Relaxed structures: CsPbClI2

In CsPbClI2, every Pb atom was replaced by Ca, Sr, Sn or Ba. Each began in the structure of CsPbClI2, and the atoms and the lattice relaxed within its symmetry.

CsPbClI2 (P4/mmm), unstable to distortion according to a learned potential, relaxed in PBE (VASP):
{"group": "P4/mmm", "cell": {"a": 6.451, "c": 5.686}, "sites": [["Cl", "1b", 0, 0, 0.5], ["Cs", "1d", 0.5, 0.5, 0.5], ["I", "2f", 0, 0.5, 0], ["Pb", "1a", 0, 0, 0]]}

CsBaClI2 (P4/mmm), held on the lattice of CsPbClI2, relaxed in PBE (VASP):
{"group": "P4/mmm", "cell": {"a": 6.451, "c": 5.686}, "sites": [["Ba", "1a", 0, 0, 0], ["Cl", "1b", 0, 0, 0.5], ["Cs", "1d", 0.5, 0.5, 0.5], ["I", "2f", 0, 0.5, 0]]}
